CaSnTi2O6 (P4/mmm)

This crystal was modelled from SrPbTi2O6 (P4/mmm; itself made from SrTiO3 by substitution) by replacing Sr by Ca, then replacing Pb by Sn.

The geometry is from PBE (VASP, 520 eV cutoff) under symmetry constraints. Single-point runs followed with the hybrid HSE06 (VASP). Values from local-orbital PBEsol+U (SIESTA; U = 2.5 eV on Ti 3d) and the machine-learned potential MACE-MPA-0 follow a separate relaxation.

Computing times, on virtual CPUs of a shared server
Method | k-points | One run
PBE (VASP) | 6×6×3 | not given
PBEsol+U (SIESTA) | 6×6×3 | 3.2 min on 4 CPUs
r2SCAN (GPAW) | 6×6×3 | not given
HSE06 (VASP) | 4×4×2 | not given
MACE-MPA-0 | n/a | under 1 s on 1 CPU
One run is the wall time to compute the 10-atom cell from scratch, at fixed geometry with those k-points, plus any analysis of its bands, orbitals and charges, which differs between methods.

A machine-learned potential finds that this structure, once disturbed, distorts and gains at least 93 meV per atom.

The crystal is tetragonal (P4/mmm). Its primitive cell in fractional coordinates:
a, b, c = 3.914, 3.914, 7.844 Å; α, β, γ = 90°, 90°, 90°
O 0.5 0.5 0
O 0.5 0 0.7594
O 0 0.5 0.7594
O 0.5 0.5 0.5
O 0.5 0 0.2406
O 0 0.5 0.2406
Ti 0.5 0.5 0.7542
Ti 0.5 0.5 0.2458
Ca 0 0 0
Sn 0 0 0.5

Ti has 6 O at 1.93 to 1.99 Å.

Property | Method and value
Band gap (eV) | PBE gives 1.60, HSE06 gives 2.67, PBEsol+U gives 1.89
Formation energy (eV/atom) | PBE gives −2.656, MACE-MPA-0 gives −2.793
Volume per atom (Å³) | PBE gives 12.02, PBEsol+U gives 11.84, MACE-MPA-0 gives 11.99
Bulk modulus (GPa) | PBE gives 174, MACE-MPA-0 gives 184
Mean electronic permittivity | PBE gives 7.64
Shear modulus (GPa) | PBE gives 93, MACE-MPA-0 gives 93
Highest TO phonon at Γ (cm⁻¹) | PBE gives 737, MACE-MPA-0 gives 738

In PBE the gap is indirect; the valence edge is mainly O p and Sn s; the conduction edge is mainly Ti d.

At 0 K, PBE finds it unstable, with imaginary vibration at the zone centre (down to 176i cm⁻¹).